Relaxed structures: In3Al3S2Te4

In In3Al3S2Te4, a fraction x of the S atoms was replaced by Se. Every composition used one cell of 12 atoms with 2 of these sites, and the atoms and the lattice relaxed.

In3Al3S2Te4 (Cm), relaxed in HSE06+D3 (VASP):
{"group": "Cm", "cell": {"a": 19.041, "b": 3.978, "c": 10.439, "beta": 106.96}, "sites": [["Al", "2a", 0.0601, 0.5, 0.0933], ["Al", "2a", 0.1332, 0, 0.4449], ["Al", "2a", 0.4375, 0, 0.9112], ["In", "2a", 0.228, 0, 0.3019], ["In", "2a", 0.2697, 0.5, 0.698], ["In", "2a", 0.369, 0.5, 0.5517], ["S", "2a", 0.1249, 0, 0.0762], ["S", "2a", 0.3708, 0.5, 0.9237], ["Te", "2a", 0.0424, 0.5, 0.3438], ["Te", "2a", 0.1672, 0, 0.7087], ["Te", "2a", 0.3274, 0.5, 0.2718], ["Te", "2a", 0.4699, 0, 0.6747]]}

In3Al3SeSTe4 (Cm), relaxed in rev-vdW-DF2 (VASP):
{"group": "Cm", "cell": {"a": 18.571, "b": 4.044, "c": 10.471, "beta": 105.06}, "sites": [["Al", "2a", 0.0596, 0.5, 0.0874], ["Al", "2a", 0.3709, 0.5, 0.5572], ["Al", "2a", 0.4351, 0, 0.9106], ["In", "2a", 0.1299, 0, 0.4477], ["In", "2a", 0.2359, 0, 0.3038], ["In", "2a", 0.2683, 0.5, 0.6951], ["S", "2a", 0.3679, 0.5, 0.9256], ["Se", "2a", 0.1361, 0, 0.0628], ["Te", "2a", 0.0272, 0.5, 0.327], ["Te", "2a", 0.165, 0, 0.7265], ["Te", "2a", 0.3424, 0.5, 0.2943], ["Te", "2a", 0.4616, 0, 0.662]]}

In3Al3SeSTe4 (Cm), relaxed in r2SCAN+D3(BJ) (VASP):
{"group": "Cm", "cell": {"a": 18.795, "b": 4.02, "c": 10.498, "beta": 106.26}, "sites": [["Al", "2a", 0.0642, 0.5, 0.0901], ["Al", "2a", 0.1303, 0, 0.4409], ["Al", "2a", 0.4407, 0, 0.9117], ["In", "2a", 0.23, 0, 0.3051], ["In", "2a", 0.2658, 0.5, 0.696], ["In", "2a", 0.369, 0.5, 0.5546], ["S", "2a", 0.1296, 0, 0.0765], ["Se", "2a", 0.3666, 0.5, 0.9349], ["Te", "2a", 0.0406, 0.5, 0.3368], ["Te", "2a", 0.1615, 0, 0.7024], ["Te", "2a", 0.331, 0.5, 0.2769], ["Te", "2a", 0.4707, 0, 0.6742]]}

In3Al3Se2Te4 (Cm), relaxed in rev-vdW-DF2 (VASP):
{"group": "Cm", "cell": {"a": 18.455, "b": 4.084, "c": 10.518, "beta": 104.48}, "sites": [["Al", "2a", 0.0643, 0.5, 0.0839], ["Al", "2a", 0.3691, 0.5, 0.5604], ["Al", "2a", 0.4387, 0, 0.911], ["In", "2a", 0.1286, 0, 0.4431], ["In", "2a", 0.2378, 0, 0.3042], ["In", "2a", 0.2643, 0.5, 0.6959], ["Se", "2a", 0.1415, 0, 0.0624], ["Se", "2a", 0.3636, 0.5, 0.9384], ["Te", "2a", 0.0278, 0.5, 0.3202], ["Te", "2a", 0.1593, 0, 0.72], ["Te", "2a", 0.3449, 0.5, 0.3], ["Te", "2a", 0.46, 0, 0.6605]]}

In3Al3Se2Te4 (Cm), relaxed in r2SCAN+D3(BJ) (VASP):
{"group": "Cm", "cell": {"a": 18.69, "b": 4.057, "c": 10.552, "beta": 105.8}, "sites": [["Al", "2a", 0.0637, 0.5, 0.085], ["Al", "2a", 0.3682, 0.5, 0.5623], ["Al", "2a", 0.4391, 0, 0.9104], ["In", "2a", 0.1297, 0, 0.4408], ["In", "2a", 0.2361, 0, 0.3049], ["In", "2a", 0.2662, 0.5, 0.695], ["Se", "2a", 0.1385, 0, 0.0652], ["Se", "2a", 0.3664, 0.5, 0.9357], ["Te", "2a", 0.0297, 0.5, 0.319], ["Te", "2a", 0.1637, 0, 0.7162], ["Te", "2a", 0.3408, 0.5, 0.3033], ["Te", "2a", 0.458, 0, 0.6622]]}
